Relaxed structures: GeSiO4

Films of GeSiO4 with (010) faces were cut to different thicknesses. Each has the bulk's composition, and bare surfaces. Indices refer to the conventional cell of the ordered crystal (Pc). The in-plane lattice was held at the bulk's, and all atoms relaxed.

The (010) surface of GeSiO4 (Pc), 7.1 Å film, relaxed in PBE (Quantum ESPRESSO):
12
Lattice="5.2114 -0.0071 0 -0.0551 5.1002 0 0 0 18.9849" pbc="T T F"
O 0.669 2.09 6.237
Ge 1.965 2.586 7.11
O 2.631 4.205 7.278
O 2.938 1.611 8.223
Si 2.936 0.017 8.616
O 4.33 4.771 9.268
O 1.724 4.775 9.717
Si 0.33 0.021 10.369
O 0.332 1.614 10.761
O 0.025 4.208 11.707
Ge 4.571 2.583 11.875
O 3.275 2.086 12.748

The (010) surface of GeSiO4 (Pc), 14.3 Å film, relaxed in PBE (Quantum ESPRESSO):
24
Lattice="5.2114 -0.0071 0 -0.0551 5.1002 0 0 0 26.1308" pbc="T T F"
O 0.645 2.076 6.184
Ge 1.931 2.562 7.077
O 2.593 4.179 7.27
O 2.889 1.585 8.199
Si 2.885 -0.004 8.605
O 4.269 4.756 9.281
O 1.662 4.765 9.699
Si 0.275 0.018 10.359
O 0.244 1.61 10.746
O 0.027 4.259 11.739
Ge 5 2.557 12.149
O 3.307 2.202 12.509
O 0.701 2.206 13.622
Ge 2.395 2.561 13.982
O 2.633 4.255 14.392
O 2.85 1.607 15.385
Si 2.88 0.015 15.771
O 4.268 4.762 16.432
O 1.663 4.76 16.85
Si 0.279 0 17.526
O 0.283 1.588 17.932
O -0.012 4.182 18.861
Ge 4.536 2.559 19.054
O 3.25 2.073 19.947

The (010) surface of GeSiO4 (Pc), 21.4 Å film, relaxed in PBE (Quantum ESPRESSO):
36
Lattice="5.2114 -0.0071 0 -0.0551 5.1002 0 0 0 33.2768" pbc="T T F"
O 0.634 2.07 6.179
Ge 1.921 2.556 7.07
O 2.581 4.174 7.263
O 2.879 1.579 8.192
Si 2.819 5.091 8.598
O 4.259 4.749 9.271
O 1.652 4.761 9.693
Si 0.263 0.013 10.351
O 0.23 1.605 10.736
O 0.014 4.253 11.73
Ge 4.984 2.552 12.138
O 3.29 2.197 12.495
O 0.684 2.199 13.612
Ge 2.379 2.551 13.97
O 2.622 4.243 14.385
O 2.832 1.594 15.37
Si 2.86 0.006 15.763
O 4.237 4.754 16.443
O 1.632 4.758 16.834
Si 0.254 0.01 17.514
O 0.226 1.598 17.907
O 0.017 4.247 18.892
Ge 4.984 2.547 19.307
O 3.289 2.196 19.665
O 0.684 2.2 20.781
Ge 2.378 2.555 21.138
O 2.619 4.25 21.546
O 2.836 1.601 22.541
Si 2.869 0.009 22.926
O 4.258 4.757 23.584
O 1.653 4.752 24.006
Si 0.214 5.095 24.679
O 0.274 1.583 25.085
O -0.025 4.177 26.014
Ge 4.527 2.553 26.206
O 3.24 2.066 27.098
